Relaxed structures: SiC

In SiC, a fraction x of the Si atoms was replaced by Sn. Every composition used one cell of 12 atoms with 6 of these sites, and the atoms and the lattice relaxed.

SnSiC2 (Cm), relaxed in PBEsol:
{"group": "Cm", "cell": {"a": 5.735, "b": 9.916, "c": 5.414, "beta": 90.03}, "sites": [["C", "2a", 0.1345, 0.5, 0.6001], ["C", "2a", 0.2949, 0, 0.1471], ["C", "4b", 0.1828, 0.1498, 0.6506], ["C", "4b", 0.3526, 0.3149, 0.0987], ["Si", "2a", 0.3236, 0, 0.5048], ["Si", "4b", 0.1705, 0.1622, 0.9999], ["Sn", "2a", 0.1567, 0.5, 0.9997], ["Sn", "4b", 0.3393, 0.3283, 0.4999]]}
